Relaxed structures: CoCu

Films of CoCu with (11-20) faces were cut to different thicknesses. Each has the bulk's composition, and bare surfaces. Indices refer to the conventional cell of the ordered crystal (R-3m). On the cubic axes of the simpler crystal in which Co and Cu aren't told apart, (11-20) is of the type {110}. The in-plane lattice was held at the bulk's, and all atoms relaxed.

CoCu (R-3m), spin-polarized, relaxed in r2SCAN+rVV10:
{"group": "R-3m", "cell": {"a": 2.482, "c": 24.647}, "sites": [["Co", "6c", 0, 0, 0.1274], ["Cu", "6c", 0, 0, 0.3755]]}

The (11-20) surface of CoCu (R-3m), 3.7 Å film, spin-polarized, relaxed in r2SCAN:
12
Lattice="8.3751 0.0037 0 -0.7425 4.2494 0 0 0 15.4752" pbc="T T F"
Cu 7.203 0.535 6.517
Cu 0.43 3.718 6.517
Co 4.906 1.614 6.638
Co 2.726 2.639 6.638
Co 3.078 0.552 7.738
Cu 0.734 1.566 7.738
Cu 6.899 2.687 7.738
Co 4.555 3.702 7.738
Co 4.906 1.614 8.837
Co 2.726 2.639 8.837
Cu 7.203 0.535 8.959
Cu 0.43 3.718 8.959

The (11-20) surface of CoCu (R-3m), 3.7 Å film, spin-polarized, relaxed in PBEsol:
12
Lattice="8.3023 0 0 -0.7379 4.2232 0 0 0 15.4752" pbc="T T F"
Cu 7.129 0.517 6.524
Cu 0.435 3.706 6.524
Co 4.859 1.612 6.635
Co 2.706 2.612 6.635
Co 3.07 0.555 7.738
Cu 0.736 1.564 7.738
Cu 6.828 2.66 7.738
Co 4.494 3.668 7.738
Co 4.859 1.612 8.84
Co 2.706 2.612 8.84
Cu 7.129 0.517 8.951
Cu 0.435 3.706 8.951

The (11-20) surface of CoCu (R-3m), 3.7 Å film, spin-polarized, relaxed in r2SCAN+rVV10:
12
Lattice="8.3397 0.0028 0 -0.7398 4.234 0 0 0 15.4752" pbc="T T F"
Cu 7.173 0.531 6.516
Cu 0.427 3.705 6.516
Co 4.886 1.607 6.637
Co 2.713 2.63 6.637
Co 3.063 0.549 7.738
Cu 0.73 1.561 7.738
Cu 6.87 2.676 7.738
Co 4.537 3.688 7.738
Co 4.886 1.607 8.838
Co 2.713 2.63 8.838
Cu 7.173 0.531 8.959
Cu 0.427 3.705 8.959

The (11-20) surface of CoCu (R-3m), 5.0 Å film, spin-polarized, relaxed in r2SCAN:
16
Lattice="8.3751 0.0037 0 -0.7425 4.2494 0 0 0 16.7128" pbc="T T F"
Cu 7.21 0.53 6.545
Cu 0.423 3.723 6.545
Co 4.88 1.588 6.665
Co 2.753 2.665 6.665
Co 3.083 0.538 7.69
Cu 0.76 1.58 7.661
Cu 6.872 2.674 7.661
Co 4.55 3.715 7.69
Co 4.921 1.59 9.023
Co 2.712 2.663 9.023
Cu 7.244 0.549 9.052
Cu 0.389 3.704 9.052
Co 3.124 0.541 10.048
Co 4.509 3.712 10.048
Cu 0.794 1.598 10.168
Cu 6.838 2.655 10.168

The (11-20) surface of CoCu (R-3m), 5.0 Å film, spin-polarized, relaxed in PBEsol:
16
Lattice="8.3023 0 0 -0.7379 4.2232 0 0 0 16.7128" pbc="T T F"
Cu 7.134 0.53 6.539
Cu 0.43 3.693 6.539
Co 4.846 1.599 6.676
Co 2.718 2.625 6.676
Co 3.064 0.524 7.696
Cu 0.758 1.561 7.669
Cu 6.806 2.662 7.669
Co 4.5 3.699 7.696
Cu 7.175 0.551 9.043
Co 4.869 1.588 9.017
Co 2.695 2.636 9.017
Cu 0.389 3.673 9.043
Co 3.087 0.513 10.037
Co 4.477 3.71 10.037
Cu 0.799 1.581 10.173
Cu 6.765 2.642 10.173

The (11-20) surface of CoCu (R-3m), 5.0 Å film, spin-polarized, relaxed in r2SCAN+rVV10:
16
Lattice="8.3397 0.0028 0 -0.7398 4.234 0 0 0 16.7128" pbc="T T F"
Cu 7.18 0.527 6.543
Cu 0.42 3.71 6.543
Co 4.86 1.582 6.662
Co 2.739 2.655 6.662
Co 3.068 0.536 7.692
Cu 0.757 1.574 7.666
Cu 6.843 2.663 7.666
Co 4.531 3.701 7.692
Cu 7.213 0.546 9.047
Co 4.901 1.584 9.021
Co 2.699 2.653 9.021
Cu 0.387 3.691 9.047
Co 3.109 0.538 10.051
Co 4.491 3.699 10.051
Cu 0.79 1.593 10.17
Cu 6.81 2.644 10.17

The (11-20) surface of CoCu (R-3m), 6.2 Å film, spin-polarized, relaxed in r2SCAN:
20
Lattice="8.3751 0.0037 0 -0.7425 4.2494 0 0 0 17.9504" pbc="T T F"
Cu 7.211 0.519 6.523
Cu 0.422 3.734 6.523
Co 4.891 1.58 6.649
Co 2.742 2.673 6.649
Co 3.097 0.549 7.722
Cu 0.758 1.583 7.679
Cu 6.875 2.671 7.679
Co 4.536 3.704 7.722
Cu 7.227 0.549 8.975
Co 4.919 1.606 8.975
Co 2.714 2.648 8.975
Cu 0.406 3.705 8.975
Co 3.097 0.549 10.229
Co 4.536 3.704 10.229
Cu 0.758 1.583 10.271
Cu 6.875 2.671 10.271
Co 4.891 1.58 11.301
Co 2.742 2.673 11.301
Cu 7.211 0.519 11.427
Cu 0.422 3.734 11.427

The (11-20) surface of CoCu (R-3m), 6.2 Å film, spin-polarized, relaxed in PBEsol:
20
Lattice="8.3023 0 0 -0.7379 4.2232 0 0 0 17.9504" pbc="T T F"
Cu 7.127 0.514 6.52
Cu 0.438 3.71 6.52
Co 4.848 1.597 6.652
Co 2.716 2.626 6.652
Co 3.083 0.543 7.717
Cu 0.755 1.568 7.683
Cu 6.809 2.655 7.683
Co 4.481 3.681 7.717
Cu 7.153 0.539 8.975
Co 4.867 1.59 8.975
Co 2.697 2.633 8.975
Cu 0.412 3.684 8.975
Co 3.083 0.543 10.233
Co 4.481 3.681 10.233
Cu 0.755 1.568 10.267
Cu 6.809 2.655 10.267
Co 4.848 1.597 11.298
Co 2.716 2.626 11.298
Cu 7.127 0.514 11.431
Cu 0.438 3.71 11.431

The (11-20) surface of CoCu (R-3m), 6.2 Å film, spin-polarized, relaxed in r2SCAN+rVV10:
20
Lattice="8.3397 0.0028 0 -0.7398 4.234 0 0 0 17.9504" pbc="T T F"
Cu 7.181 0.516 6.525
Cu 0.419 3.72 6.525
Co 4.87 1.573 6.65
Co 2.73 2.664 6.65
Co 3.081 0.547 7.725
Cu 0.755 1.577 7.684
Cu 6.845 2.66 7.684
Co 4.519 3.69 7.725
Cu 7.197 0.545 8.975
Co 4.898 1.599 8.975
Co 2.701 2.638 8.975
Cu 0.403 3.692 8.975
Co 3.081 0.547 10.225
Co 4.519 3.69 10.225
Cu 0.755 1.577 10.266
Cu 6.845 2.66 10.266
Co 4.87 1.573 11.301
Co 2.73 2.664 11.301
Cu 7.181 0.516 11.425
Cu 0.419 3.72 11.425

The (11-20) surface of CoCu (R-3m), 7.4 Å film, spin-polarized, relaxed in r2SCAN:
24
Lattice="8.3751 0.0037 0 -0.7425 4.2494 0 0 0 19.188" pbc="T T F"
Cu 7.216 0.523 6.515
Cu 0.417 3.73 6.515
Co 4.89 1.571 6.657
Co 2.743 2.682 6.657
Co 3.085 0.552 7.7
Cu 0.762 1.585 7.657
Cu 6.871 2.668 7.657
Co 4.548 3.701 7.7
Cu 7.227 0.55 8.982
Co 4.9 1.597 8.998
Co 2.733 2.656 8.998
Cu 0.406 3.703 8.982
Co 3.104 0.531 10.19
Cu 0.777 1.578 10.206
Cu 6.856 2.675 10.206
Co 4.528 3.722 10.19
Cu 7.242 0.543 11.531
Co 4.919 1.576 11.488
Co 2.714 2.677 11.488
Cu 0.391 3.71 11.531
Co 3.114 0.557 12.531
Co 4.519 3.696 12.531
Cu 0.788 1.605 12.673
Cu 6.844 2.648 12.673

The (11-20) surface of CoCu (R-3m), 7.4 Å film, spin-polarized, relaxed in PBEsol:
24
Lattice="8.3023 0 0 -0.7379 4.2232 0 0 0 19.188" pbc="T T F"
Cu 7.13 0.521 6.523
Cu 0.434 3.702 6.523
Co 4.855 1.593 6.675
Co 2.71 2.631 6.675
Co 3.072 0.543 7.704
Cu 0.756 1.565 7.676
Cu 6.808 2.658 7.676
Co 4.492 3.68 7.704
Cu 7.151 0.54 8.982
Co 4.847 1.581 8.993
Co 2.718 2.642 8.993
Cu 0.413 3.683 8.982
Co 3.087 0.53 10.195
Cu 0.782 1.572 10.206
Cu 6.782 2.651 10.206
Co 4.478 3.693 10.195
Cu 7.177 0.547 11.512
Co 4.861 1.569 11.484
Co 2.703 2.655 11.484
Cu 0.387 3.676 11.512
Co 3.079 0.519 12.513
Co 4.486 3.704 12.513
Cu 0.803 1.591 12.665
Cu 6.761 2.632 12.665

The (11-20) surface of CoCu (R-3m), 7.4 Å film, spin-polarized, relaxed in r2SCAN+rVV10:
24
Lattice="8.3397 0.0028 0 -0.7398 4.234 0 0 0 19.188" pbc="T T F"
Cu 7.185 0.521 6.519
Cu 0.414 3.716 6.519
Co 4.87 1.565 6.657
Co 2.73 2.672 6.657
Co 3.07 0.551 7.705
Cu 0.758 1.58 7.664
Cu 6.842 2.657 7.664
Co 4.53 3.686 7.705
Cu 7.197 0.546 8.983
Co 4.88 1.59 8.998
Co 2.72 2.647 8.998
Cu 0.403 3.691 8.983
Co 3.09 0.53 10.19
Cu 0.773 1.574 10.205
Cu 6.827 2.663 10.205
Co 4.51 3.707 10.19
Cu 7.212 0.54 11.524
Co 4.9 1.569 11.483
Co 2.7 2.668 11.483
Cu 0.388 3.697 11.524
Co 3.1 0.555 12.531
Co 4.5 3.682 12.531
Cu 0.784 1.599 12.669
Cu 6.816 2.638 12.669
